Relaxed structures: Sn3PtS6Se2

In Sn3PtS6Se2, one Se atom in 6 (next to 3 Pt) was replaced by P, As or Sb. All runs used one cell of 36 atoms, in which the atoms and the lattice relaxed.

Sn3PtS6Se2 (P3m1), relaxed in HSE06+D3(BJ):
{"group": "P3m1", "cell": {"a": 3.633, "c": 22.599}, "sites": [["Pt", "1a", 0, 0, 0.9424], ["S", "1a", 0, 0, 0.1164], ["S", "1b", "1/3", "2/3", 0.2444], ["S", "1b", "1/3", "2/3", 0.4979], ["S", "1b", "1/3", "2/3", 0.762], ["S", "1b", "1/3", "2/3", 0.9946], ["S", "1c", "2/3", "1/3", 0.3697], ["Se", "1a", 0, 0, 0.6264], ["Se", "1c", "2/3", "1/3", 0.8852], ["Sn", "1a", 0, 0, 0.4335], ["Sn", "1c", "2/3", "1/3", 0.1801], ["Sn", "1c", "2/3", "1/3", 0.6974]]}

P substituting for Se (next to 3 Pt) in Sn3PtS6Se2 (P3m1), 1 in 6, spin-polarized, relaxed in r2SCAN+D3(BJ):
{"group": "P31m", "cell": {"a": 6.367, "c": 23.21}, "sites": [["P", "1a", 0, 0, 0.104], ["Pt", "3c", 0, 0.3298, 0.0619], ["S", "1a", 0, 0, 0.6285], ["S", "2b", "1/3", "2/3", 0.6284], ["S", "3c", 0, 0.3342, 0.8836], ["S", "3c", 0, 0.6667, 0.5029], ["S", "3c", 0, 0.6674, 0.7582], ["S", "3c", 0, 0.6697, 0.2365], ["S", "3c", 0, 0.6737, 0.0093], ["Se", "2b", "1/3", "2/3", 0.1174], ["Se", "3c", 0, 0.3354, 0.3692], ["Sn", "1a", 0, 0, 0.3008], ["Sn", "1a", 0, 0, 0.8215], ["Sn", "2b", "1/3", "2/3", 0.2993], ["Sn", "2b", "1/3", "2/3", 0.821], ["Sn", "3c", 0, 0.3333, 0.566]]}

P substituting for Se (next to 3 Pt) in Sn3PtS6Se2 (P3m1), 1 in 6, spin-polarized, relaxed in rVV10:
{"group": "P31m", "cell": {"a": 6.514, "c": 22.764}, "sites": [["P", "1a", 0, 0, 0.1077], ["Pt", "3c", 0, 0.3281, 0.063], ["S", "1a", 0, 0, 0.631], ["S", "2b", "1/3", "2/3", 0.6309], ["S", "3c", 0, 0.3344, 0.8865], ["S", "3c", 0, 0.6668, 0.5002], ["S", "3c", 0, 0.6676, 0.7561], ["S", "3c", 0, 0.6709, 0.2318], ["S", "3c", 0, 0.674, 0.0086], ["Se", "2b", "1/3", "2/3", 0.1199], ["Se", "3c", 0, 0.3354, 0.3709], ["Sn", "1a", 0, 0, 0.2996], ["Sn", "1a", 0, 0, 0.8219], ["Sn", "2b", "1/3", "2/3", 0.2982], ["Sn", "2b", "1/3", "2/3", 0.8213], ["Sn", "3c", 0, 0.3333, 0.566]]}

P substituting for Se (next to 3 Pt) in Sn3PtS6Se2 (P3m1), 1 in 6, spin-polarized, relaxed in HSE06+D3(BJ):
{"group": "P31m", "cell": {"a": 6.306, "c": 22.294}, "sites": [["P", "1a", 0, 0, 0.1068], ["Pt", "3c", 0, 0.6691, 0.0627], ["S", "1a", 0, 0, 0.63], ["S", "2b", "1/3", "2/3", 0.63], ["S", "3c", 0, 0.3263, 0.0089], ["S", "3c", 0, 0.3283, 0.2331], ["S", "3c", 0, 0.3324, 0.7568], ["S", "3c", 0, 0.3332, 0.5003], ["S", "3c", 0, 0.6656, 0.8863], ["Se", "2b", "1/3", "2/3", 0.1198], ["Se", "3c", 0, 0.6632, 0.3704], ["Sn", "1a", 0, 0, 0.3004], ["Sn", "1a", 0, 0, 0.8224], ["Sn", "2b", "1/3", "2/3", 0.2977], ["Sn", "2b", "1/3", "2/3", 0.8217], ["Sn", "3c", 0, 0.6667, 0.5656]]}

As substituting for Se (next to 3 Pt) in Sn3PtS6Se2 (P3m1), 1 in 6, relaxed in r2SCAN+D3(BJ):
{"group": "P31m", "cell": {"a": 6.384, "c": 23.074}, "sites": [["As", "1a", 0, 0, 0.1128], ["Pt", "3c", 0, 0.3332, 0.0613], ["S", "1a", 0, 0, 0.6286], ["S", "2b", "1/3", "2/3", 0.6286], ["S", "3c", 0, 0.3346, 0.8844], ["S", "3c", 0, 0.6667, 0.5026], ["S", "3c", 0, 0.6677, 0.7586], ["S", "3c", 0, 0.6693, 0.2351], ["S", "3c", 0, 0.6795, 0.0092], ["Se", "2b", "1/3", "2/3", 0.1164], ["Se", "3c", 0, 0.3349, 0.3685], ["Sn", "1a", 0, 0, 0.2997], ["Sn", "1a", 0, 0, 0.8223], ["Sn", "2b", "1/3", "2/3", 0.2985], ["Sn", "2b", "1/3", "2/3", 0.8216], ["Sn", "3c", 0, 0.3333, 0.5659]]}

As substituting for Se (next to 3 Pt) in Sn3PtS6Se2 (P3m1), 1 in 6, relaxed in rVV10:
{"group": "P31m", "cell": {"a": 6.533, "c": 22.719}, "sites": [["As", "1a", 0, 0, 0.885], ["Pt", "3c", 0, 0.6674, 0.939], ["S", "1a", 0, 0, 0.3687], ["S", "2b", "1/3", "2/3", 0.3687], ["S", "3c", 0, 0.3208, 0.9924], ["S", "3c", 0, 0.3292, 0.7678], ["S", "3c", 0, 0.3321, 0.244], ["S", "3c", 0, 0.3332, 0.4994], ["S", "3c", 0, 0.6653, 0.1137], ["Se", "2b", "1/3", "2/3", 0.8823], ["Se", "3c", 0, 0.6643, 0.6287], ["Sn", "1a", 0, 0, 0.1781], ["Sn", "1a", 0, 0, 0.6997], ["Sn", "2b", "1/3", "2/3", 0.1789], ["Sn", "2b", "1/3", "2/3", 0.7015], ["Sn", "3c", 0, 0.6667, 0.4336]]}

Sb substituting for Se (next to 3 Pt) in Sn3PtS6Se2 (P3m1), 1 in 6, spin-polarized, relaxed in r2SCAN+D3(BJ):
{"group": "P31m", "cell": {"a": 6.391, "c": 23.359}, "sites": [["Pt", "3c", 0, 0.665, 0.9494], ["S", "1a", 0, 0, 0.3695], ["S", "2b", "1/3", "2/3", 0.3695], ["S", "3c", 0, 0.3173, 0.9989], ["S", "3c", 0, 0.3325, 0.2412], ["S", "3c", 0, 0.3334, 0.4938], ["S", "3c", 0, 0.3346, 0.7581], ["S", "3c", 0, 0.6659, 0.117], ["Sb", "1a", 0, 0, 0.8846], ["Se", "2b", "1/3", "2/3", 0.8928], ["Se", "3c", 0, 0.6677, 0.6266], ["Sn", "1a", 0, 0, 0.1785], ["Sn", "1a", 0, 0, 0.6958], ["Sn", "2b", "1/3", "2/3", 0.179], ["Sn", "2b", "1/3", "2/3", 0.6951], ["Sn", "3c", 0, 0.6667, 0.4313]]}

Sb substituting for Se (next to 3 Pt) in Sn3PtS6Se2 (P3m1), 1 in 6, spin-polarized, relaxed in rVV10:
{"group": "P31m", "cell": {"a": 6.562, "c": 22.726}, "sites": [["Pt", "3c", 0, 0.6623, 0.9419], ["S", "1a", 0, 0, 0.3683], ["S", "2b", "1/3", "2/3", 0.3682], ["S", "3c", 0, 0.3158, 0.9946], ["S", "3c", 0, 0.3293, 0.7666], ["S", "3c", 0, 0.332, 0.2443], ["S", "3c", 0, 0.3333, 0.4984], ["S", "3c", 0, 0.6655, 0.1144], ["Sb", "1a", 0, 0, 0.8777], ["Se", "2b", "1/3", "2/3", 0.8853], ["Se", "3c", 0, 0.6644, 0.6275], ["Sn", "1a", 0, 0, 0.1786], ["Sn", "1a", 0, 0, 0.6977], ["Sn", "2b", "1/3", "2/3", 0.1794], ["Sn", "2b", "1/3", "2/3", 0.7001], ["Sn", "3c", 0, 0.6667, 0.4329]]}
